Relaxed structures: Co4NiSi10

In Co4NiSi10, one Si atom in 30 (site 4 of 5) was replaced by Ga or Ge. All runs used one cell of 45 atoms, in which the atoms and the lattice relaxed.

Co4NiSi10 (C2/m), relaxed in PBE:
{"group": "C2/m", "cell": {"a": 6.563, "b": 3.795, "c": 15.685, "beta": 97.99}, "sites": [["Co", "4i", 0.1002, 0.5, 0.8003], ["Co", "4i", 0.2, 0, 0.5999], ["Ni", "2a", 0, 0, 0], ["Si", "4i", 0.0502, 0.5, 0.6497], ["Si", "4i", 0.0508, 0, 0.1533], ["Si", "4i", 0.1488, 0.5, 0.9471], ["Si", "4i", 0.1503, 0, 0.4504], ["Si", "4i", 0.2493, 0, 0.7482]]}

Ga substituting for Si (site 4 of 5) in Co4NiSi10 (C2/m), 1 in 30, relaxed in PBE:
45
Lattice="-0.0071 6.5836 -0.0001 5.6909 3.2856 -0.0003 -1.8964 -1.0949 -15.5647" pbc="T T T"
Ga 1.894 1.094 -14.751
Si -0.007 4.388 -14.741
Si 3.79 4.383 -14.741
Si 0.002 2.195 -13.174
Si 3.796 2.192 -13.174
Si 1.895 5.488 -13.174
Co -0.005 4.389 -12.452
Co 3.791 4.385 -12.452
Co 1.897 1.095 -12.371
Si -0.009 -0.005 -11.637
Si 1.891 3.295 -11.636
Si 3.792 6.574 -11.637
Si 1.9 1.097 -10.08
Si -0.002 4.391 -10.108
Si 3.794 4.386 -10.108
Co -0.005 -0.003 -9.325
Co 1.894 3.297 -9.325
Co 3.795 6.576 -9.325
Si -0.003 2.191 -8.551
Si 3.788 2.187 -8.554
Si 1.889 5.486 -8.551
Si 0.003 0.002 -7.005
Si 1.898 3.293 -7.006
Si 3.794 6.58 -7.006
Co -0.001 2.195 -6.229
Co 3.794 2.19 -6.235
Co 1.893 5.485 -6.229
Si 1.896 1.095 -5.457
Si -0.008 4.388 -5.459
Si 3.789 4.382 -5.459
Si 0.001 2.196 -3.921
Si 3.797 2.192 -3.929
Si 1.896 5.487 -3.921
Co 1.904 1.099 -3.122
Co -0.011 4.393 -3.123
Co 3.792 4.378 -3.124
Si 0.005 0.003 -2.394
Si 1.885 3.293 -2.394
Si 3.787 6.57 -2.394
Si 1.919 1.108 -0.836
Si -0.021 4.403 -0.837
Si 3.795 4.364 -0.837
Ni 0.054 0.031 -0.027
Ni 1.841 3.321 -0.027
Ni 3.79 6.517 -0.027

Ge substituting for Si (site 4 of 5) in Co4NiSi10 (C2/m), 1 in 30, relaxed in PBE:
45
Lattice="-0.004 6.5816 -0.0009 5.6939 3.2874 -0.0018 -1.8943 -1.0937 -15.5631" pbc="T T T"
Ge 1.9 1.097 -14.745
Si 0 4.389 -14.736
Si 3.797 4.387 -14.737
Si -0.012 2.205 -13.156
Si 3.816 2.203 -13.157
Si 1.9 5.469 -13.157
Co 1.902 1.098 -12.407
Co 0.001 4.39 -12.448
Co 3.798 4.387 -12.449
Si 0.002 0.001 -11.631
Si 1.899 3.292 -11.632
Si 3.796 6.58 -11.633
Si 1.902 1.098 -10.091
Si 0.001 4.39 -10.103
Si 3.799 4.387 -10.104
Co 0.001 0 -9.328
Co 1.899 3.294 -9.329
Co 3.798 6.579 -9.33
Si 0.001 2.194 -8.552
Si 3.796 2.191 -8.554
Si 1.896 5.486 -8.553
Si 0.003 0.001 -7.007
Si 1.899 3.292 -7.008
Si 3.796 6.581 -7.009
Co 0 2.195 -6.23
Co 3.797 2.192 -6.234
Co 1.897 5.484 -6.231
Si 1.898 1.096 -5.46
Si -0.003 4.388 -5.461
Si 3.795 4.385 -5.462
Si 0 2.195 -3.926
Si 3.797 2.192 -3.931
Si 1.897 5.484 -3.927
Co 1.901 1.097 -3.122
Co -0.005 4.39 -3.123
Co 3.795 4.382 -3.123
Si 0.001 0 -2.398
Si 1.894 3.29 -2.4
Si 3.792 6.577 -2.4
Si 1.892 1.092 -0.849
Si 0.005 4.384 -0.849
Si 3.796 4.394 -0.85
Ni 0.03 0.017 -0.016
Ni 1.866 3.307 -0.017
Ni 3.793 6.544 -0.018
